Relaxed structures: CuInF4

In CuInF4, a fraction x of the In atoms was replaced by Al. Every composition used one cell of 12 atoms with 2 of these sites, and the atoms and the lattice relaxed.

CuAlF4 (Cmmm), relaxed in PBE:
{"group": "Cmmm", "cell": {"a": 6.824, "b": 8.243, "c": 2.86}, "sites": [["Al", "2c", 0, 0.5, 0.5], ["Cu", "2a", 0, 0, 0], ["F", "4h", 0.2364, 0, 0.5], ["F", "4i", 0, 0.3543, 0]]}
